Relaxed structures: InTe

In InTe, a fraction x of the In atoms was replaced by Ga. Every composition used one cell of 8 atoms with 4 of these sites, and the atoms and the lattice relaxed.

GaTe (I4/mcm), unstable to distortion according to a learned potential, relaxed in PBEsol:
{"group": "I4/mcm", "cell": {"a": 7.981, "c": 6.603}, "sites": [["Ga", "4a", 0, 0, 0.25], ["Ga", "4b", 0, 0.5, 0.25], ["Te", "8h", 0.1836, 0.3164, 0.5]]}
